Relaxed structures: ScNbSe2Te2

Sheets with different numbers of (001) layers were taken from layered ScNbSe2Te2, stacked as in the bulk. Indices refer to the conventional cell of the ordered crystal (Pmn21). Each sheet stands free in vacuum, and its atoms and in-plane lattice relaxed.

A sheet of ScNbSe2Te2 (Pmn21), 1 layer, relaxed in PBE+D3(BJ) (VASP):
6
Lattice="3.6153 0 0 0 6.4666 0 0 0 16.7617" pbc="T T F"
Te 1.808 1.922 6.482
Se 0 5.058 6.841
Sc 0 0.758 8.386
Nb 1.808 3.991 8.386
Se 0 2.924 9.932
Te 1.808 6.06 10.291

A sheet of ScNbSe2Te2 (Pmn21), 2 layers, relaxed in PBE+D3(BJ) (VASP):
12
Lattice="3.6105 0 0 0 6.4573 0 0 0 23.2715" pbc="T T F"
Te 1.805 1.939 6.431
Se 0 5.033 6.8
Sc 0 0.758 8.32
Nb 1.805 4.007 8.383
Se 0 2.9 9.903
Te 1.805 6.071 10.231
Te 0 4.533 13.043
Se 1.805 1.402 13.387
Nb 0 2.466 14.935
Sc 1.805 5.699 14.938
Se 1.805 3.532 16.481
Te 0 0.403 16.843
